Relaxed structures: Mo2S3Te

In Mo2S3Te, every Mo atom was replaced by V, W or Re. Each began in the structure of Mo2S3Te, and the atoms and the lattice relaxed within its symmetry.

W2S3Te (Imm2), relaxed in PBE+D3(BJ) (VASP):
{"group": "Imm2", "cell": {"a": 3.238, "b": 25.592, "c": 5.572}, "sites": [["S", "4d", 0, 0.0614, 0.3296], ["S", "4d", 0, 0.1895, 0.6671], ["S", "4d", 0, 0.3106, 0.6704], ["Te", "4d", 0, 0.4252, 0.333], ["W", "2a", 0, 0, 0.6535], ["W", "2b", 0, 0.5, 0.6761], ["W", "4d", 0, 0.2502, 0.335]]}

Re2S3Te (Imm2), unstable to distortion according to a learned potential, relaxed in PBE+D3(BJ) (VASP):
{"group": "Imm2", "cell": {"a": 3.161, "b": 24.293, "c": 5.992}, "sites": [["Re", "2a", 0, 0, 0.723], ["Re", "2b", 0, 0.5, 0.6058], ["Re", "4d", 0, 0.2499, 0.3326], ["S", "4d", 0, 0.1908, 0.6583], ["S", "4d", 0, 0.3095, 0.6572], ["S", "4d", 0, 0.43, 0.3334], ["Te", "4d", 0, 0.0668, 0.3542]]}

V2S3Te (Imm2), held on the lattice of Mo2S3Te, spin-polarized, relaxed in PBE+D3(BJ) (VASP):
{"group": "Imm2", "cell": {"a": 3.234, "b": 25.442, "c": 5.567}, "sites": [["S", "4d", 0, 0.1924, 0.6686], ["S", "4d", 0, 0.3074, 0.6672], ["S", "4d", 0, 0.4414, 0.3312], ["Te", "4d", 0, 0.0738, 0.3354], ["V", "2a", 0, 0, 0.6798], ["V", "2b", 0, 0.5, 0.6472], ["V", "4d", 0, 0.2499, 0.3341]]}
